Relaxed structures: TaNb2CN2

Biaxial strain was applied to TaNb2CN2 in the (0001) plane. Positive strain is tensile. Indices refer to the conventional cell of the ordered crystal (P-6m2). The atoms and the rest of the lattice relaxed, so that the only stress is the imposed one.

TaNb2CN2 (P-6m2), +1.5% biaxial strain in the (0001) plane, relaxed in PBEsol (Quantum ESPRESSO):
{"group": "P-6m2", "cell": {"a": 3.006, "c": 8.519}, "sites": [["C", "1a", 0, 0, 0], ["N", "2g", 0, 0, 0.3381], ["Nb", "2h", "1/3", "2/3", 0.1651], ["Ta", "1d", "1/3", "2/3", 0.5]]}

TaNb2CN2 (P-6m2), +3% biaxial strain in the (0001) plane, relaxed in PBEsol (Quantum ESPRESSO):
{"group": "P-6m2", "cell": {"a": 3.05, "c": 8.483}, "sites": [["C", "1a", 0, 0, 0], ["N", "2g", 0, 0, 0.3385], ["Nb", "2h", "1/3", "2/3", 0.165], ["Ta", "1d", "1/3", "2/3", 0.5]]}

TaNb2CN2 (P-6m2), +4.5% biaxial strain in the (0001) plane, relaxed in PBEsol (Quantum ESPRESSO):
{"group": "P-6m2", "cell": {"a": 3.095, "c": 8.448}, "sites": [["C", "1a", 0, 0, 0], ["N", "2g", 0, 0, 0.3388], ["Nb", "2h", "1/3", "2/3", 0.1649], ["Ta", "1d", "1/3", "2/3", 0.5]]}

TaNb2CN2 (P-6m2), +4.5% biaxial strain in the (0001) plane, other dimensions held, relaxed in PBEsol (Quantum ESPRESSO):
{"group": "P-6m2", "cell": {"a": 3.095, "c": 8.558}, "sites": [["C", "1a", 0, 0, 0], ["N", "2g", 0, 0, 0.3391], ["Nb", "2h", "1/3", "2/3", 0.1647], ["Ta", "1d", "1/3", "2/3", 0.5]]}
